Relaxed structures: Sc2InN3

A uniaxial stress strained Sc2InN3 along [100]. Positive strain is tensile. Indices refer to the conventional cell of the ordered crystal (Immm). On the cubic axes of the simpler crystal in which Sc and In aren't told apart, [100] is of the type <110>. The atoms and the rest of the lattice relaxed, so that the only stress is the imposed one.

Sc2InN3 (Immm), relaxed in MS0 (VASP):
{"group": "Immm", "cell": {"a": 3.246, "b": 4.569, "c": 9.653}, "sites": [["In", "2a", 0, 0, 0], ["N", "2d", 0, 0.5, 0], ["N", "4j", 0, 0.5, 0.3251], ["Sc", "4i", 0, 0, 0.3335]]}

Sc2InN3 (Immm), +1% uniaxial strain along [100], relaxed in r2SCAN (VASP):
{"group": "Immm", "cell": {"a": 3.27, "b": 4.552, "c": 9.636}, "sites": [["In", "2a", 0, 0, 0], ["N", "2d", 0, 0.5, 0], ["N", "4j", 0, 0.5, 0.3251], ["Sc", "4i", 0, 0, 0.3327]]}

Sc2InN3 (Immm), +1% uniaxial strain along [100], relaxed in PBEsol (Quantum ESPRESSO):
{"group": "Immm", "cell": {"a": 3.247, "b": 4.516, "c": 9.554}, "sites": [["In", "2a", 0, 0, 0], ["N", "2d", 0, 0.5, 0], ["N", "4j", 0, 0.5, 0.3238], ["Sc", "4i", 0, 0, 0.3327]]}

Sc2InN3 (Immm), +1% uniaxial strain along [100], relaxed in MS0 (VASP):
{"group": "Immm", "cell": {"a": 3.278, "b": 4.555, "c": 9.644}, "sites": [["In", "2a", 0, 0, 0], ["N", "2d", 0, 0.5, 0], ["N", "4j", 0, 0.5, 0.325], ["Sc", "4i", 0, 0, 0.3333]]}

Sc2InN3 (Immm), +2% uniaxial strain along [100], relaxed in r2SCAN (VASP):
{"group": "Immm", "cell": {"a": 3.302, "b": 4.537, "c": 9.63}, "sites": [["In", "2a", 0, 0, 0], ["N", "2d", 0, 0.5, 0], ["N", "4j", 0, 0.5, 0.3249], ["Sc", "4i", 0, 0, 0.3326]]}

Sc2InN3 (Immm), +2% uniaxial strain along [100], relaxed in PBEsol (Quantum ESPRESSO):
{"group": "Immm", "cell": {"a": 3.279, "b": 4.502, "c": 9.547}, "sites": [["In", "2a", 0, 0, 0], ["N", "2d", 0, 0.5, 0], ["N", "4j", 0, 0.5, 0.3236], ["Sc", "4i", 0, 0, 0.3325]]}

Sc2InN3 (Immm), +2% uniaxial strain along [100], relaxed in MS0 (VASP):
{"group": "Immm", "cell": {"a": 3.311, "b": 4.541, "c": 9.636}, "sites": [["In", "2a", 0, 0, 0], ["N", "2d", 0, 0.5, 0], ["N", "4j", 0, 0.5, 0.3248], ["Sc", "4i", 0, 0, 0.3331]]}

Sc2InN3 (Immm), +3% uniaxial strain along [100], relaxed in r2SCAN (VASP):
{"group": "Immm", "cell": {"a": 3.335, "b": 4.521, "c": 9.627}, "sites": [["In", "2a", 0, 0, 0], ["N", "2d", 0, 0.5, 0], ["N", "4j", 0, 0.5, 0.3247], ["Sc", "4i", 0, 0, 0.3324]]}

Sc2InN3 (Immm), +3% uniaxial strain along [100], relaxed in PBEsol (Quantum ESPRESSO):
{"group": "Immm", "cell": {"a": 3.311, "b": 4.487, "c": 9.542}, "sites": [["In", "2a", 0, 0, 0], ["N", "2d", 0, 0.5, 0], ["N", "4j", 0, 0.5, 0.3233], ["Sc", "4i", 0, 0, 0.3323]]}

Sc2InN3 (Immm), +3% uniaxial strain along [100], relaxed in MS0 (VASP):
{"group": "Immm", "cell": {"a": 3.343, "b": 4.526, "c": 9.634}, "sites": [["In", "2a", 0, 0, 0], ["N", "2d", 0, 0.5, 0], ["N", "4j", 0, 0.5, 0.3246], ["Sc", "4i", 0, 0, 0.333]]}

Sc2InN3 (Immm), +3% uniaxial strain along [100], other dimensions held, relaxed in r2SCAN (VASP):
{"group": "Immm", "cell": {"a": 3.335, "b": 4.567, "c": 9.643}, "sites": [["In", "2a", 0, 0, 0], ["N", "2d", 0, 0.5, 0], ["N", "4j", 0, 0.5, 0.3249], ["Sc", "4i", 0, 0, 0.3325]]}

Sc2InN3 (Immm), +3% uniaxial strain along [100], other dimensions held, relaxed in PBEsol (Quantum ESPRESSO):
{"group": "Immm", "cell": {"a": 3.311, "b": 4.531, "c": 9.564}, "sites": [["In", "2a", 0, 0, 0], ["N", "2d", 0, 0.5, 0], ["N", "4j", 0, 0.5, 0.3235], ["Sc", "4i", 0, 0, 0.3324]]}

Sc2InN3 (Immm), +3% uniaxial strain along [100], other dimensions held, relaxed in MS0 (VASP):
{"group": "Immm", "cell": {"a": 3.343, "b": 4.569, "c": 9.653}, "sites": [["In", "2a", 0, 0, 0], ["N", "2d", 0, 0.5, 0], ["N", "4j", 0, 0.5, 0.3247], ["Sc", "4i", 0, 0, 0.333]]}
